Relaxed structures: Al4Se3S

In Al4Se3S, one Al atom in 16 (site 2 of 4) was replaced by Zn, Cd or Sn. All runs used one cell of 32 atoms, in which the atoms and the lattice relaxed.

Zn substituting for Al (site 2 of 4) in Al4Se3S (P3m1), 1 in 16, spin-polarized, relaxed in PBE+D3(BJ) (GPAW):
{"group": "P3m1", "cell": {"a": 7.419, "c": 15.825}, "sites": [["Al", "1a", 0, 0, 0.6762], ["Al", "1b", "1/3", "2/3", 0.1657], ["Al", "1b", "1/3", "2/3", 0.3279], ["Al", "3d", 0.333, 0.1665, 0.1656], ["Al", "3d", 0.3335, 0.1667, 0.3276], ["Al", "3d", 0.5016, 0.0031, 0.6768], ["Al", "3d", 0.5041, 0.0083, 0.8391], ["S", "1b", "1/3", "2/3", 0.8943], ["S", "3d", 0.3354, 0.1677, 0.8981], ["Se", "1a", 0, 0, 0.0914], ["Se", "1a", 0, 0, 0.4021], ["Se", "1b", "1/3", "2/3", 0.6039], ["Se", "3d", 0, 0.5, 0.0916], ["Se", "3d", 0.333, 0.1665, 0.6007], ["Se", "3d", 0.5001, 0.0001, 0.4024], ["Zn", "1a", 0, 0, 0.8328]]}

Cd substituting for Al (site 2 of 4) in Al4Se3S (P3m1), 1 in 16, spin-polarized, relaxed in PBE+D3(BJ) (GPAW):
{"group": "P3m1", "cell": {"a": 7.448, "c": 15.894}, "sites": [["Al", "1a", 0, 0, 0.6636], ["Al", "1b", "1/3", "2/3", 0.1666], ["Al", "1b", "1/3", "2/3", 0.328], ["Al", "3d", 0.333, 0.1665, 0.1662], ["Al", "3d", 0.3338, 0.1669, 0.3275], ["Al", "3d", 0.503, 0.006, 0.6781], ["Al", "3d", 0.5065, 0.013, 0.8405], ["Cd", "1a", 0, 0, 0.8255], ["S", "1b", "1/3", "2/3", 0.8913], ["S", "3d", 0.3462, 0.1731, 0.9031], ["Se", "1a", 0, 0, 0.0928], ["Se", "1a", 0, 0, 0.401], ["Se", "1b", "1/3", "2/3", 0.6078], ["Se", "3d", 0.0004, 0.5002, 0.0932], ["Se", "3d", 0.34, 0.17, 0.5976], ["Se", "3d", 0.5, 0, 0.4016]]}

Sn substituting for Al (site 2 of 4) in Al4Se3S (P3m1), 1 in 16, spin-polarized, relaxed in PBE+D3(BJ) (GPAW):
{"group": "P3m1", "cell": {"a": 7.396, "c": 16.147}, "sites": [["Al", "1a", 0, 0, 0.6558], ["Al", "1b", "1/3", "2/3", 0.169], ["Al", "1b", "1/3", "2/3", 0.3274], ["Al", "3d", 0.0006, 0.5003, 0.8367], ["Al", "3d", 0.005, 0.5025, 0.6786], ["Al", "3d", 0.333, 0.1665, 0.1688], ["Al", "3d", 0.3335, 0.1667, 0.3273], ["S", "1b", "1/3", "2/3", 0.8986], ["S", "3d", 0.3456, 0.1728, 0.9017], ["Se", "1a", 0, 0, 0.0948], ["Se", "1a", 0, 0, 0.4013], ["Se", "1b", "1/3", "2/3", 0.6018], ["Se", "3d", 0, 0.5, 0.0951], ["Se", "3d", 0.3448, 0.1724, 0.5998], ["Se", "3d", 0.5, 0.0001, 0.4014], ["Sn", "1a", 0, 0, 0.8229]]}
